Relaxed structures: SrCa

Films of SrCa with (110) faces were cut to different thicknesses. Each has the bulk's composition, and bare surfaces. Indices refer to the conventional cell of the ordered crystal (P4/mmm). On the cubic axes of the simpler crystal in which Ca and Sr aren't told apart, (110) is of the type {100}. The in-plane lattice was held at the bulk's, and all atoms relaxed.

The (110) surface of SrCa (P4/mmm), 8.6 Å film, relaxed in PBE (VASP):
6
Lattice="5.8749 0 0 0 5.76 0 0 0 18.7603" pbc="T T F"
Sr 2.937 0 6.419
Ca 0 2.88 6.742
Ca 0 0 9.38
Sr 2.937 2.88 9.38
Ca 0 2.88 12.018
Sr 2.937 0 12.341

The (110) surface of SrCa (P4/mmm), 14.4 Å film, relaxed in PBE (VASP):
10
Lattice="5.8749 0 0 0 5.76 0 0 0 24.5205" pbc="T T F"
Sr 2.937 0 6.373
Ca 0 2.88 6.672
Ca 0 0 9.347
Sr 2.937 2.88 9.359
Sr 2.937 0 12.26
Ca 0 2.88 12.26
Ca 0 0 15.174
Sr 2.937 2.88 15.162
Ca 0 2.88 17.848
Sr 2.937 0 18.147

The (110) surface of SrCa (P4/mmm), 17.3 Å film, relaxed in PBE (VASP):
12
Lattice="5.8749 0 0 0 5.76 0 0 0 27.4007" pbc="T T F"
Sr 2.937 0 6.426
Ca 0 2.88 6.716
Ca 0 0 9.363
Sr 2.937 2.88 9.377
Ca 0 2.88 12.245
Sr 2.937 0 12.257
Sr 2.937 2.88 15.144
Ca 0 0 15.156
Sr 2.937 0 18.024
Ca 0 2.88 18.038
Ca 0 0 20.685
Sr 2.937 2.88 20.975
